NbTaTi6Si8 (Pmm2)

This crystal was built from ZrTaTi6Si8 (Pmm2; itself made from TiSi by substitution) by replacing Zr by Nb.

Structure relaxed by r2SCAN in the program VASP. Also run on that structure: TPSS (VASP). Relaxed separately: PBEsol (VASP) and the machine-learned potential SevenNet-l3i5.

Computing times, on virtual CPUs of a shared server
Method | k-points | One run
r2SCAN (VASP) | 8×4×4 | 4.5 min on 6 CPUs
PBEsol (VASP) | 8×4×4 | 2.7 min on 4 CPUs
TPSS (VASP) | 8×4×4 | 19 min on 6 CPUs
SevenNet-l3i5 | n/a | under 1 s on 1 CPU
One run is the wall time to compute the 16-atom cell from scratch, at fixed geometry with those k-points, plus any analysis of its bands, orbitals and charges, which differs between methods.

The density of states is a broadened average over interpolated bands, and can be 20% or more from the value at the Fermi level itself. The k-mesh alone can make changes of about 3% in the density of states, so its trend here is hardly resolved.

The crystal is orthorhombic, Pmm2 (No. 25), with a = 3.577 Å, b = 7.563 Å, c = 8.752 Å. Its sites are Si 2g (0, 0.254, 0.270), 2h (1/2, 0.250, 0.022), 2g (0, 0.249, 0.780), 2h (1/2, 0.246, 0.530); Ti 1b (0, 1/2, 0.024), 1d (1/2, 1/2, 0.274), 1a (0, 0, 0.024), 1d (1/2, 1/2, 0.777), 1c (1/2, 0, 0.777), 1a (0, 0, 0.527); Nb 1b (0, 1/2, 0.526); Ta 1c (1/2, 0, 0.275).

Formation energy (eV/atom): r2SCAN gives −0.467, PBEsol gives −0.556, SevenNet-l3i5 gives −0.475
Volume per atom (Å³): r2SCAN gives 14.80, PBEsol gives 14.48, SevenNet-l3i5 gives 15.11
Density of states within 0.4 eV of E_F (states/eV per atom): r2SCAN gives 0.54, PBEsol gives 0.59, TPSS gives 0.59

It has no band gap in r2SCAN, and the states at the Fermi level are mainly Ti d.

At 0 K, SevenNet-l3i5 finds it unstable, with imaginary vibration at the zone centre (down to 50i cm⁻¹).